Relaxed structures: SnGeSi2O8

One point defect at a time was put into SnGeSi2O8: O vacancy (site 7 of 8); Si vacancy (site 2 of 2); Ge-on-Si antisite (site 2 of 2). The perfect cell has 48 atoms. Its lattice was held, and the atoms relaxed.

A neutral O vacancy (site 7 of 8) in SnGeSi2O8 (Pm), 48-atom cell, relaxed in r2SCAN (VASP):
47
Lattice="-4.355 5.7258 0.0041 -4.355 -5.7258 0.0041 4.3467 0 8.8588" pbc="T T T"
O -0.879 -1.45 0.652
O -5.148 -1.448 0.686
O -5.148 1.448 0.686
O -0.879 1.45 0.652
O -7.545 0 1.172
O -3.104 -2.951 1.346
O -3.117 0 1.285
O -3.104 2.951 1.346
Sn -2.173 -1.461 2.256
Sn -6.446 -1.294 2.337
Sn -6.446 1.294 2.337
Sn -2.173 1.461 2.256
O -1.221 -2.877 3.302
O -1.23 0 3.271
O -1.221 2.877 3.302
O -3.659 -1.351 3.763
O 0.75 -1.427 3.797
O -3.659 1.351 3.763
O 0.75 1.427 3.797
Si -0.015 -2.848 4.571
Si -0.025 0 4.575
Si -0.015 2.848 4.571
Si -4.23 0 4.745
O -0.886 -4.354 5.352
O -0.88 -1.432 5.39
O -0.88 1.432 5.39
O -0.886 4.354 5.352
O -3.037 -2.855 5.76
O -2.977 0 5.842
O 1.297 0 5.794
O -3.037 2.855 5.76
Si -2.203 -4.3 6.592
Si -2.15 -1.455 6.633
Si -2.15 1.455 6.633
Si -2.203 4.3 6.592
O -1.378 -2.878 7.366
O -1.367 0 7.414
O 2.957 0 7.372
O -1.378 2.878 7.366
O -3.462 -1.447 7.82
O 0.915 -1.443 7.848
O -3.462 1.447 7.82
O 0.915 1.443 7.848
Ge 0.034 -2.88 8.729
Ge -4.383 0 8.689
Ge 0.013 0 8.699
Ge 0.034 2.88 8.729

A neutral O vacancy (site 7 of 8) in SnGeSi2O8 (Pm), 48-atom cell, relaxed in PBEsol (VASP):
47
Lattice="-4.3625 5.7403 0.0035 -4.3625 -5.7403 0.0035 4.3555 0 8.8905" pbc="T T T"
O -0.885 -1.454 0.646
O -0.885 1.454 0.646
O -5.159 -1.452 0.683
O -5.159 1.452 0.683
O -7.557 0 1.18
O -3.129 0 1.296
O -3.113 -2.961 1.361
O -3.113 2.961 1.361
Sn -2.176 -1.465 2.261
Sn -6.454 -1.297 2.348
Sn -6.454 1.297 2.348
Sn -2.176 1.465 2.261
O -1.223 -2.883 3.312
O -1.231 0 3.278
O -1.223 2.883 3.312
O -3.666 -1.356 3.776
O 0.755 -1.429 3.815
O -3.666 1.356 3.776
O 0.755 1.429 3.815
Si -0.012 -2.857 4.589
Si -0.023 0 4.594
Si -0.012 2.857 4.589
Si -4.242 0 4.756
O -0.888 -4.362 5.367
O -0.879 -1.435 5.406
O -0.879 1.435 5.406
O -0.888 4.362 5.367
O -3.04 -2.86 5.782
O 1.301 0 5.819
O -3.04 2.86 5.782
O -2.981 0 5.864
Si -2.204 -4.31 6.615
Si -2.204 4.31 6.615
Si -2.153 -1.459 6.653
Si -2.153 1.459 6.653
O -1.377 -2.887 7.387
O -1.369 0 7.435
O 2.966 0 7.394
O -1.377 2.887 7.387
O -3.465 -1.451 7.85
O -3.465 1.451 7.85
O 0.919 -1.447 7.879
O 0.919 1.447 7.879
Ge -4.387 0 8.718
Ge 0.012 0 8.726
Ge 0.036 -2.887 8.76
Ge 0.036 2.887 8.76

A neutral Si vacancy (site 2 of 2) in SnGeSi2O8 (Pm), 48-atom cell, spin-polarized, relaxed in r2SCAN (VASP):
47
Lattice="-4.355 5.7258 0.0041 -4.355 -5.7258 0.0041 4.3467 0 8.8588" pbc="T T T"
O -0.826 -1.466 0.68
O -5.203 -1.433 0.653
O -5.203 1.433 0.653
O -0.826 1.466 0.68
O -3.154 0 1.248
O -3.108 -2.831 1.288
O -7.498 0 1.305
O -3.108 2.831 1.288
Sn -6.503 -1.443 2.239
Sn -6.503 1.443 2.239
Sn -2.159 -1.396 2.308
Sn -2.159 1.396 2.308
O -1.136 0 3.203
O -1.16 -2.866 3.262
O -5.614 0 3.282
O -1.16 2.866 3.262
O -3.554 -4.022 3.754
O -3.595 -1.373 3.81
O -3.595 1.373 3.81
O -3.554 4.022 3.754
Si -0.023 -2.955 4.616
Si -4.371 0 4.583
Si -0.023 2.955 4.616
O -0.862 -4.337 5.389
O -0.862 4.337 5.389
O -0.905 -1.721 5.521
O -0.905 1.721 5.521
O -3.075 -2.877 5.805
O -3.01 0 5.795
O 1.399 0 5.819
O -3.075 2.877 5.805
Si 2.127 -1.352 6.542
Si 2.127 1.352 6.542
Si -2.22 -1.421 6.605
Si -2.22 1.421 6.605
O -1.381 -2.866 7.365
O -1.379 0 7.363
O 3.001 0 7.437
O -1.381 2.866 7.365
O 0.915 -1.443 7.849
O 0.915 1.443 7.849
O -3.439 -1.434 7.865
O -3.439 1.434 7.865
Ge 0.027 -2.857 8.706
Ge -4.384 0 8.723
Ge 0.008 0 8.662
Ge 0.027 2.857 8.706

A neutral Si vacancy (site 2 of 2) in SnGeSi2O8 (Pm), 48-atom cell, spin-polarized, relaxed in PBEsol (VASP):
47
Lattice="-4.3625 5.7403 0.0035 -4.3625 -5.7403 0.0035 4.3555 0 8.8905" pbc="T T T"
O -0.814 -1.452 0.693
O -5.22 -1.438 0.664
O -5.22 1.438 0.664
O -0.814 1.452 0.693
O -3.097 -2.83 1.262
O -7.497 0 1.29
O -3.153 0 1.26
O -3.097 2.83 1.262
Sn -2.196 -4.298 2.27
Sn -2.165 -1.407 2.321
Sn -2.165 1.407 2.321
Sn -2.196 4.298 2.27
O -1.122 0 3.213
O -1.168 -2.888 3.252
O -5.596 0 3.274
O -1.168 2.888 3.252
O -3.531 -4.043 3.778
O -3.594 -1.389 3.838
O -3.594 1.389 3.838
O -3.531 4.043 3.778
Si -0.021 -2.91 4.616
Si -4.379 0 4.6
Si -0.021 2.91 4.616
O -0.873 -4.345 5.409
O -0.873 4.345 5.409
O -0.936 -1.706 5.46
O -0.936 1.706 5.46
O -3.022 0 5.82
O -3.077 -2.875 5.854
O 1.389 0 5.858
O -3.077 2.875 5.854
Si -2.193 -1.434 6.608
Si 2.162 -1.391 6.599
Si -2.193 1.434 6.608
Si 2.162 1.391 6.599
O -1.404 -2.902 7.434
O -1.367 0 7.372
O -1.404 2.902 7.434
O 3.001 0 7.465
O -3.437 -1.436 7.887
O 0.897 -1.431 7.863
O -3.437 1.436 7.887
O 0.897 1.431 7.863
Ge 0.013 -2.868 8.737
Ge -4.363 0 8.745
Ge -0.012 0 8.722
Ge 0.013 2.868 8.737

A neutral Ge-on-Si antisite (site 2 of 2) in SnGeSi2O8 (Pm), 48-atom cell, relaxed in r2SCAN (VASP):
48
Lattice="-4.355 5.7258 0.0041 -4.355 -5.7258 0.0041 4.3467 0 8.8588" pbc="T T T"
O -5.19 -1.429 0.685
O -0.831 -1.435 0.695
O -5.19 1.429 0.685
O -0.831 1.435 0.695
O -3.122 -2.87 1.268
O -7.483 0 1.308
O -3.138 0 1.272
O -3.122 2.87 1.268
Sn -2.156 -4.291 2.27
Sn -2.19 -1.439 2.262
Sn -2.19 1.439 2.262
Sn -2.156 4.291 2.27
O -1.21 0 3.2
O -1.185 -2.862 3.255
O -5.56 0 3.288
O -1.185 2.862 3.255
O -3.549 -4.212 3.785
O -3.58 -1.419 3.799
O -3.58 1.419 3.799
O -3.549 4.212 3.785
Si -0.001 -2.89 4.585
Si -4.357 0 4.594
Ge -0.004 0 4.598
Si -0.001 2.89 4.585
O -0.863 -4.298 5.39
O -0.895 -1.502 5.396
O -0.895 1.502 5.396
O -0.863 4.298 5.39
O -3.042 -2.858 5.812
O -3.031 0 5.793
O 1.382 0 5.832
O -3.042 2.858 5.812
Si -2.168 -4.29 6.615
Si -2.2 -1.442 6.599
Si -2.2 1.442 6.599
Si -2.168 4.29 6.615
O -1.397 -2.872 7.408
O -1.384 0 7.37
O 2.982 0 7.411
O -1.397 2.872 7.408
O 0.896 -1.432 7.847
O 0.896 1.432 7.847
O -3.452 -1.427 7.862
O -3.452 1.427 7.862
Ge -0.006 -2.865 8.696
Ge -4.358 0 8.717
Ge -0.008 0 8.684
Ge -0.006 2.865 8.696

A neutral Ge-on-Si antisite (site 2 of 2) in SnGeSi2O8 (Pm), 48-atom cell, relaxed in PBEsol (VASP):
48
Lattice="-4.3625 5.7403 0.0035 -4.3625 -5.7403 0.0035 4.3555 0 8.8905" pbc="T T T"
O -5.205 -1.432 0.677
O -0.839 -1.438 0.687
O -5.205 1.432 0.677
O -0.839 1.438 0.687
O -3.136 -2.878 1.282
O -7.503 0 1.322
O -3.152 0 1.287
O -3.136 2.878 1.282
Sn -2.159 -4.302 2.278
Sn -2.194 -1.443 2.27
Sn -2.194 1.443 2.27
Sn -2.159 4.302 2.278
O -1.199 0 3.197
O -1.179 -2.869 3.257
O -5.564 0 3.294
O -1.179 2.869 3.257
O -3.548 -4.222 3.807
O -3.579 -1.422 3.821
O -3.579 1.422 3.821
O -3.548 4.222 3.807
Si 0.001 -2.897 4.602
Si -4.363 0 4.611
Ge -0.002 0 4.614
Si 0.001 2.897 4.602
O -0.864 -4.308 5.405
O -0.898 -1.507 5.408
O -0.898 1.507 5.408
O -0.864 4.308 5.405
O -3.048 -2.866 5.839
O -3.037 0 5.819
O -3.048 2.866 5.839
O 1.383 0 5.857
Si -2.171 -4.3 6.636
Si -2.202 -1.445 6.621
Si -2.202 1.445 6.621
Si -2.171 4.3 6.636
O -1.397 -2.878 7.428
O -1.383 0 7.389
O 2.989 0 7.431
O -1.397 2.878 7.428
O -3.454 -1.43 7.894
O 0.902 -1.436 7.88
O -3.454 1.43 7.894
O 0.902 1.436 7.88
Ge -0.006 -2.872 8.724
Ge -4.367 0 8.746
Ge -0.007 0 8.713
Ge -0.006 2.872 8.724
